Relaxed structures: Nb4GaS8

Hydrostatic pressure was applied to Nb4GaS8. The atoms and the lattice relaxed at each pressure.

Nb4GaS8 (F-43m), relaxed in r2SCAN (VASP):
{"group": "F-43m", "cell": {"a": 10.026}, "sites": [["Ga", "4a", 0, 0, 0], ["Nb", "16e", 0.1051, 0.1051, 0.3949], ["S", "16e", 0.1318, 0.1318, 0.6318], ["S", "16e", 0.1325, 0.1325, 0.1325]]}

Nb4GaS8 (F-43m), relaxed in TM (VASP):
{"group": "F-43m", "cell": {"a": 9.964}, "sites": [["Ga", "4a", 0, 0, 0], ["Nb", "16e", 0.1049, 0.1049, 0.3951], ["S", "16e", 0.1328, 0.1328, 0.1328], ["S", "16e", 0.1333, 0.1333, 0.6333]]}

Nb4GaS8 (F-43m), at 2 GPa, relaxed in r2SCAN (VASP):
{"group": "F-43m", "cell": {"a": 9.953}, "sites": [["Ga", "4a", 0, 0, 0], ["Nb", "16e", 0.1053, 0.1053, 0.3947], ["S", "16e", 0.1324, 0.1324, 0.1324], ["S", "16e", 0.1328, 0.1328, 0.6328]]}

Nb4GaS8 (F-43m), at 2 GPa, relaxed in PBEsol (VASP):
{"group": "F-43m", "cell": {"a": 9.84}, "sites": [["Ga", "4a", 0, 0, 0], ["Nb", "16e", 0.1058, 0.1058, 0.3942], ["S", "16e", 0.1334, 0.1334, 0.1334], ["S", "16e", 0.1344, 0.1344, 0.6344]]}

Nb4GaS8 (F-43m), at 2 GPa, relaxed in TM (VASP):
{"group": "F-43m", "cell": {"a": 9.896}, "sites": [["Ga", "4a", 0, 0, 0], ["Nb", "16e", 0.1051, 0.1051, 0.3949], ["S", "16e", 0.1328, 0.1328, 0.1328], ["S", "16e", 0.1343, 0.1343, 0.6343]]}

Nb4GaS8 (F-43m), at 4 GPa, relaxed in r2SCAN (VASP):
{"group": "F-43m", "cell": {"a": 9.888}, "sites": [["Ga", "4a", 0, 0, 0], ["Nb", "16e", 0.1055, 0.1055, 0.3945], ["S", "16e", 0.1324, 0.1324, 0.1324], ["S", "16e", 0.1337, 0.1337, 0.6337]]}

Nb4GaS8 (F-43m), at 4 GPa, relaxed in PBEsol (VASP):
{"group": "F-43m", "cell": {"a": 9.778}, "sites": [["Ga", "4a", 0, 0, 0], ["Nb", "16e", 0.1059, 0.1059, 0.3941], ["S", "16e", 0.1333, 0.1333, 0.1333], ["S", "16e", 0.1353, 0.1353, 0.6353]]}

Nb4GaS8 (F-43m), at 4 GPa, relaxed in TM (VASP):
{"group": "F-43m", "cell": {"a": 9.835}, "sites": [["Ga", "4a", 0, 0, 0], ["Nb", "16e", 0.1053, 0.1053, 0.3947], ["S", "16e", 0.1327, 0.1327, 0.1327], ["S", "16e", 0.1351, 0.1351, 0.6351]]}

Nb4GaS8 (F-43m), at 8 GPa, relaxed in r2SCAN (VASP):
{"group": "F-43m", "cell": {"a": 9.774}, "sites": [["Ga", "4a", 0, 0, 0], ["Nb", "16e", 0.1059, 0.1059, 0.3941], ["S", "16e", 0.1323, 0.1323, 0.1323], ["S", "16e", 0.1353, 0.1353, 0.6353]]}

Nb4GaS8 (F-43m), at 8 GPa, relaxed in PBEsol (VASP):
{"group": "F-43m", "cell": {"a": 9.669}, "sites": [["Ga", "4a", 0, 0, 0], ["Nb", "16e", 0.1062, 0.1062, 0.3938], ["S", "16e", 0.1331, 0.1331, 0.1331], ["S", "16e", 0.1369, 0.1369, 0.6369]]}

Nb4GaS8 (F-43m), at 8 GPa, relaxed in TM (VASP):
{"group": "F-43m", "cell": {"a": 9.724}, "sites": [["Ga", "4a", 0, 0, 0], ["Nb", "16e", 0.1057, 0.1057, 0.3943], ["S", "16e", 0.1326, 0.1326, 0.1326], ["S", "16e", 0.1366, 0.1366, 0.6366]]}
